Relaxed structures: Ge5Si4C

Films of Ge5Si4C with (11-20) faces were cut to different thicknesses. Each has the bulk's composition, and bare surfaces. Indices refer to the conventional cell of the ordered crystal (R3m). The in-plane lattice was held at the bulk's, and all atoms relaxed.

Ge5Si4C (R3m), relaxed in r2SCAN:
{"group": "R3m", "cell": {"a": 3.794, "c": 46.751}, "sites": [["C", "3a", 0, 0, 0.499], ["Ge", "3a", 0, 0, 0.2476], ["Ge", "3a", 0, 0, 0.4559], ["Ge", "3a", 0, 0, 0.6501], ["Ge", "3a", 0, 0, 0.7024], ["Ge", "3a", 0, 0, 0.8947], ["Si", "3a", 0, 0, 0.0539], ["Si", "3a", 0, 0, 0.1039], ["Si", "3a", 0, 0, 0.2987], ["Si", "3a", 0, 0, 0.8439]]}

Ge5Si4C (R3m), relaxed in PBEsol:
{"group": "R3m", "cell": {"a": 3.784, "c": 46.775}, "sites": [["C", "3a", 0, 0, 0.5008], ["Ge", "3a", 0, 0, 0.1057], ["Ge", "3a", 0, 0, 0.2976], ["Ge", "3a", 0, 0, 0.3498], ["Ge", "3a", 0, 0, 0.5438], ["Ge", "3a", 0, 0, 0.7524], ["Si", "3a", 0, 0, 0.1566], ["Si", "3a", 0, 0, 0.7015], ["Si", "3a", 0, 0, 0.8959], ["Si", "3a", 0, 0, 0.9459]]}

The (11-20) surface of Ge5Si4C (R3m), 3.8 Å film, relaxed in r2SCAN:
20
Lattice="15.7371 -0.0068 0 -0.912 6.5083 0 0 0 14.8921" pbc="T T F"
Ge 0.486 5.072 5.763
Si 10.717 2.197 6.305
Ge 4.108 4.759 6.331
Ge 13.882 4.528 6.461
Ge 3.157 2.473 6.71
Si 1.786 0.586 7.128
Si 12.817 2.623 7.278
C 7.387 3.367 7.44
Ge 9.293 3.658 7.43
Si 6.33 4.872 7.358
C 7.843 0.113 7.452
Ge 9.749 0.404 7.462
Si 6.786 1.618 7.535
Si 12.361 5.877 7.615
Si 1.33 3.841 7.764
Ge 2.701 5.727 8.182
Ge 14.338 1.274 8.431
Ge 4.564 1.505 8.561
Si 10.261 5.451 8.588
Ge 0.942 1.818 9.129

The (11-20) surface of Ge5Si4C (R3m), 3.8 Å film, relaxed in PBEsol:
20
Lattice="15.744 0.0001 0 -0.9096 6.4909 0 0 0 14.8921" pbc="T T F"
Ge 0.538 5.056 5.737
Si 10.746 2.202 6.294
Ge 4.077 4.763 6.339
Ge 13.927 4.489 6.435
Ge 3.126 2.474 6.694
Si 1.75 0.582 7.126
Si 12.832 2.617 7.325
C 7.389 3.369 7.438
Ge 9.302 3.655 7.434
Si 6.322 4.869 7.357
C 7.844 0.123 7.454
Ge 9.757 0.41 7.458
Si 6.777 1.624 7.535
Si 12.377 5.863 7.567
Si 1.296 3.828 7.766
Ge 2.671 5.72 8.198
Ge 14.382 1.244 8.457
Ge 4.532 1.517 8.553
Si 10.291 5.448 8.598
Ge 0.993 1.81 9.155

The (11-20) surface of Ge5Si4C (R3m), 5.7 Å film, relaxed in r2SCAN:
30
Lattice="15.7371 -0.0068 0 -0.912 6.5083 0 0 0 16.7842" pbc="T T F"
Ge 4.366 4.303 5.981
Ge 0.378 5.339 6.016
Si 10.239 2.666 6.121
Ge 13.823 4.891 6.815
Ge 3.72 2.077 6.869
Ge 9.906 0.427 6.956
Si 1.613 0.957 7.144
Si 12.314 3.033 7.16
Si 6.495 4.502 7.153
C 7.186 6.303 7.598
Ge 4.864 0.632 8.392
Si 7.072 1.214 8.392
Ge 13.796 1.683 8.392
Ge 0.281 2.439 8.392
C 7.34 3.223 8.392
Ge 9.386 3.267 8.392
Ge 3.481 4.664 8.392
Si 0.87 4.77 8.392
Si 10.242 5.538 8.392
Si 12.475 5.982 8.392
C 7.186 6.303 9.186
Si 1.613 0.957 9.64
Si 12.314 3.033 9.624
Si 6.495 4.502 9.631
Ge 9.906 0.427 9.828
Ge 3.72 2.077 9.915
Ge 13.823 4.891 9.969
Si 10.239 2.666 10.664
Ge 4.366 4.303 10.803
Ge 0.378 5.339 10.768

The (11-20) surface of Ge5Si4C (R3m), 5.7 Å film, relaxed in PBEsol:
30
Lattice="15.744 0.0001 0 -0.9096 6.4909 0 0 0 16.7842" pbc="T T F"
Ge 4.354 4.329 5.963
Ge 0.516 5.293 6.025
Si 10.169 2.742 6.103
Ge 3.685 2.102 6.88
Ge 9.879 0.49 6.961
Ge 14.03 4.708 7.01
Si 1.573 0.958 7.133
Si 6.503 4.516 7.131
Si 12.252 3.052 7.173
C 7.163 6.311 7.607
Ge 4.845 0.639 8.392
Si 7.048 1.256 8.392
Ge 13.718 1.584 8.392
Ge 0.223 2.461 8.392
C 7.297 3.247 8.392
Ge 9.347 3.259 8.392
Ge 3.589 4.649 8.392
Si 1.077 4.767 8.392
Si 10.196 5.546 8.392
Si 12.439 5.821 8.392
C 7.163 6.311 9.178
Si 12.252 3.052 9.611
Si 1.573 0.958 9.651
Si 6.503 4.516 9.653
Ge 9.879 0.49 9.823
Ge 14.03 4.708 9.774
Ge 3.685 2.102 9.904
Si 10.169 2.742 10.681
Ge 4.354 4.329 10.822
Ge 0.516 5.293 10.76

The (11-20) surface of Ge5Si4C (R3m), 7.6 Å film, relaxed in r2SCAN:
40
Lattice="15.7371 -0.0068 0 -0.912 6.5083 0 0 0 18.6763" pbc="T T F"
Ge 0.167 5.295 5.946
Ge 4.562 4.297 5.967
Si 10.258 2.674 6.137
Ge 13.321 5.186 6.088
Ge 3.77 2.059 6.724
Si 1.656 0.955 6.788
Si 12.518 3.07 6.795
Ge 9.795 0.45 6.948
Si 6.611 4.541 7.32
C 7.11 6.322 7.292
Si 0.928 4.689 8.179
Ge 3.351 4.795 8.172
Ge 13.811 1.744 8.308
Ge 9.46 3.427 8.333
Si 12.48 5.876 8.277
Ge 4.832 0.686 8.433
Ge 0.483 2.301 8.383
Si 10.162 5.684 8.419
Si 7.214 0.95 8.519
C 7.438 3.271 8.461
C 7.894 0.017 10.216
Ge 4.376 3.94 10.243
Si 6.758 4.205 10.157
Ge 9.916 0.173 10.344
Si 10.618 2.429 10.258
Ge 0.027 5.555 10.293
Si 12.936 2.622 10.399
Ge 13.355 4.998 10.369
Si 1.384 1.435 10.497
Ge 3.807 1.541 10.505
Si 7.067 1.287 11.356
C 7.566 3.068 11.384
Ge 9.339 3.704 11.728
Si 1.2 4.21 11.888
Si 12.062 6.324 11.881
Ge 3.314 5.313 11.952
Si 9.802 5.928 12.539
Ge 13.777 1.932 12.589
Ge 5.018 1.043 12.709
Ge 0.623 2.041 12.731

The (11-20) surface of Ge5Si4C (R3m), 7.6 Å film, relaxed in PBEsol:
40
Lattice="15.744 0.0001 0 -0.9096 6.4909 0 0 0 18.6763" pbc="T T F"
Ge 0.222 5.29 5.906
Ge 4.566 4.334 5.963
Si 10.262 2.695 6.117
Ge 13.385 5.152 6.098
Ge 3.769 2.108 6.749
Si 1.687 0.947 6.838
Si 12.503 3.078 6.851
Ge 9.806 0.474 6.966
C 7.126 6.315 7.327
Si 6.593 4.535 7.356
Si 0.906 4.697 8.168
Ge 3.335 4.769 8.171
Ge 13.812 1.699 8.306
Ge 9.451 3.397 8.329
Si 12.488 5.804 8.279
Ge 4.829 0.688 8.433
Ge 0.469 2.302 8.396
Si 10.164 5.655 8.428
Si 7.213 0.991 8.535
C 7.432 3.225 8.459
Si 6.759 4.236 10.141
Si 10.619 2.409 10.249
Ge 4.374 3.933 10.243
C 6.977 6.471 10.217
Ge 9.906 0.151 10.348
Ge 0.014 5.548 10.281
Si 12.942 2.559 10.398
Ge 13.358 4.945 10.371
Si 1.361 1.452 10.509
Ge 3.79 1.524 10.505
Si 7.048 1.289 11.32
C 7.58 3.069 11.349
Ge 9.351 3.72 11.711
Si 1.232 4.192 11.838
Si 12.048 6.324 11.825
Ge 3.314 5.353 11.928
Ge 13.84 1.907 12.578
Si 9.807 5.94 12.559
Ge 5.021 1.088 12.713
Ge 0.676 2.045 12.77
